Trigonal Ta3Nb3CN2 from first principles

The starting structure is that of Nb2N (P-3m1), with 1/2 of the Nb replaced by Ta and 1/3 of the N replaced by C in one ordered arrangement.

VASP relaxed the cell in PBEsol, with PBE PAW potentials (C, N, Nb_sv, Ta_pv), a 520 eV cutoff, Gaussian smearing of 0.1 eV. A copy was also relaxed with the machine-learned potential MACE-MPA-0.

Computing times, on virtual CPUs of a shared server
Method | k-points | One run
PBEsol (VASP) | 11×11×2 | 2.9 min on 2 CPUs
r2SCAN (VASP) | 11×11×2 | 9.9 min on 2 CPUs
MACE-MPA-0 | n/a | under 1 s on 1 CPU
One run is the wall time to compute the 9-atom cell from scratch, at fixed geometry with those k-points, plus any analysis of its bands, orbitals and charges, which differs between methods.

The density of states is a broadened average over interpolated bands, and can be 20% or more from the value at the Fermi level itself. The formation energy's elemental references include diamond-cubic C.

The crystal is trigonal (P3m1). Its primitive cell in extended XYZ format, in Å:
9
Lattice="1.5511 -2.6865 0 1.5511 2.6865 0 0 0 14.5145" pbc="T T T"
C 0 0 2.421
N 0 0 7.28
N 0 0 12.087
Nb 1.551 -0.896 1.176
Nb 1.551 -0.896 6.075
Nb 1.551 -0.896 10.872
Ta 1.551 0.896 3.652
Ta 1.551 0.896 8.476
Ta 1.551 0.896 13.276

Method | Formation energy (eV/atom) | Volume per atom (Å³) | Bulk modulus (GPa) | Density of states at E_F (states/eV per atom)
PBEsol | −0.858 | 13.44 | n/a | 0.38
MACE-MPA-0 | −0.751 | 13.56 | 270 | n/a

It has no band gap in PBEsol, and the states at the Fermi level are mainly Nb d and Ta d.

At 0 K, MACE-MPA-0 finds no imaginary vibration in a supercell of 36 atoms.